Relaxed structures: MoReS3Te

Sheets with different numbers of (001) layers were taken from layered MoReS3Te, stacked as in the bulk. Indices refer to the conventional cell of the ordered crystal (Pm). Each sheet stands free in vacuum, and its atoms and in-plane lattice relaxed.

MoReS3Te (Pm), relaxed in rVV10:
{"group": "Pm", "cell": {"a": 5.676, "b": 3.271, "c": 6.797, "beta": 104.13}, "sites": [["Mo", "1b", 0.4748, 0.5, 0.986], ["Re", "1a", 0.0174, 0, 0.9882], ["S", "1a", 0.6054, 0, 0.7677], ["S", "1b", 0.0843, 0.5, 0.7432], ["S", "1b", 0.2316, 0.5, 0.2334], ["Te", "1a", 0.7544, 0, 0.2854]]}

A sheet of MoReS3Te (Pm), 1 layer, relaxed in r2SCAN+D3(BJ):
6
Lattice="5.5968 0 0 0 3.2083 0 0 0 16.5689" pbc="T T F"
S 0.879 1.604 6.523
S 3.779 0 6.68
Re 0.119 0 8.113
Mo 2.672 1.604 8.096
S 0.922 1.604 9.713
Te 3.756 0 10.043

A sheet of MoReS3Te (Pm), 1 layer, relaxed in rVV10:
6
Lattice="5.6657 0 0 0 3.2516 0 0 0 16.5689" pbc="T T F"
S 0.893 1.626 6.489
S 3.824 0 6.656
Re 0.122 0 8.107
Mo 2.704 1.626 8.093
S 0.936 1.626 9.74
Te 3.798 0 10.084

A sheet of MoReS3Te (Pm), 2 layers, relaxed in r2SCAN+D3(BJ):
12
Lattice="5.5596 0 0 0 3.2743 0 0 0 23.1576" pbc="T T F"
S 3.907 0 6.724
S 1.07 1.637 6.668
Re 0.228 0 8.172
Mo 2.921 1.637 8.181
S 1.076 1.637 9.681
Te 3.895 0 10.136
S 1.902 0 13.078
S 4.676 1.637 13.187
Re 3.654 0 14.646
Mo 1.098 1.637 14.636
S 4.687 1.637 16.081
Te 1.917 0 16.678

A sheet of MoReS3Te (Pm), 2 layers, relaxed in rVV10:
12
Lattice="5.6343 0 0 0 3.2975 0 0 0 23.1576" pbc="T T F"
S 1.079 1.649 6.564
S 3.966 0 6.661
Re 0.258 0 8.122
Mo 2.927 1.649 8.126
S 1.096 1.649 9.697
Te 3.946 0 10.127
S 1.927 0 13.081
S 4.742 1.649 13.198
Re 3.696 0 14.689
Mo 1.117 1.649 14.675
S 4.755 1.649 16.153
Te 1.939 0 16.775

A sheet of MoReS3Te (Pm), 3 layers, relaxed in r2SCAN+D3(BJ):
18
Lattice="5.5696 0 0 0 3.2424 0 0 0 29.7464" pbc="T T F"
S 1.057 1.621 6.647
S 3.921 0 6.741
Re 0.251 0 8.192
Mo 2.884 1.621 8.18
S 1.084 1.621 9.743
Te 3.899 0 10.142
S 4.903 1.621 13.137
S 2.195 0 13.283
Re 4.129 0 14.714
Mo 1.126 1.621 14.71
S 4.919 1.621 16.293
Te 2.189 0 16.635
S 0.21 0 19.633
S 2.992 1.621 19.746
Re 1.958 0 21.209
Mo 4.974 1.621 21.199
S 3.003 1.621 22.65
Te 0.221 0 23.249

A sheet of MoReS3Te (Pm), 3 layers, relaxed in rVV10:
18
Lattice="5.6413 0 0 0 3.2827 0 0 0 29.7464" pbc="T T F"
S 1.085 1.641 6.531
S 3.982 0 6.636
Re 0.268 0 8.103
Mo 2.93 1.641 8.096
S 1.111 1.641 9.693
Te 3.954 0 10.112
S 4.974 1.641 13.102
S 2.225 0 13.258
Re 4.188 0 14.712
Mo 1.143 1.641 14.709
S 4.99 1.641 16.326
Te 2.216 0 16.683
S 0.197 0 19.674
S 3.017 1.641 19.792
Re 1.965 0 21.283
Mo 5.026 1.641 21.271
S 3.029 1.641 22.749
Te 0.206 0 23.373

A sheet of MoReS3Te (Pm), 5 layers, relaxed in r2SCAN+D3(BJ):
30
Lattice="5.5763 0 0 0 3.2433 0 0 0 42.9238" pbc="T T F"
S 1.083 1.622 6.737
S 3.948 0 6.822
Re 0.268 0 8.275
Mo 2.918 1.622 8.263
S 1.108 1.622 9.815
Te 3.927 0 10.226
S 4.943 1.622 13.205
S 2.238 0 13.357
Re 4.178 0 14.79
Mo 1.159 1.622 14.775
S 4.966 1.622 16.374
Te 2.229 0 16.698
S 3.253 1.622 19.729
S 0.544 0 19.864
Re 2.475 0 21.302
Mo 5.052 1.622 21.288
S 3.275 1.622 22.876
Te 0.532 0 23.219
S 1.558 1.622 26.237
S 4.422 0 26.377
Re 0.78 0 27.808
Mo 3.354 1.622 27.804
S 1.573 1.622 29.382
Te 4.415 0 29.728
S 2.442 0 32.722
S 5.227 1.622 32.835
Re 4.192 0 34.297
Mo 1.635 1.622 34.288
S 5.238 1.622 35.737
Te 2.453 0 36.336

A sheet of MoReS3Te (Pm), 5 layers, relaxed in rVV10:
30
Lattice="5.6522 0 0 0 3.2821 0 0 0 42.9238" pbc="T T F"
S 1.085 1.641 6.515
S 3.99 0 6.623
Re 0.27 0 8.089
Mo 2.932 1.641 8.079
S 1.114 1.641 9.677
Te 3.964 0 10.089
S 5.028 1.641 13.087
S 2.278 0 13.244
Re 4.244 0 14.699
Mo 1.189 1.641 14.687
S 5.05 1.641 16.315
Te 2.264 0 16.666
S 3.316 1.641 19.696
S 0.564 0 19.84
Re 2.522 0 21.299
Mo 5.135 1.641 21.288
S 3.336 1.641 22.908
Te 0.548 0 23.273
S 1.589 1.641 26.29
S 4.485 0 26.439
Re 0.795 0 27.894
Mo 3.404 1.641 27.891
S 1.603 1.641 29.5
Te 4.475 0 29.866
S 2.456 0 32.852
S 5.282 1.641 32.972
Mo 1.643 1.641 34.449
Re 4.225 0 34.462
S 5.294 1.641 35.926
Te 2.466 0 36.55
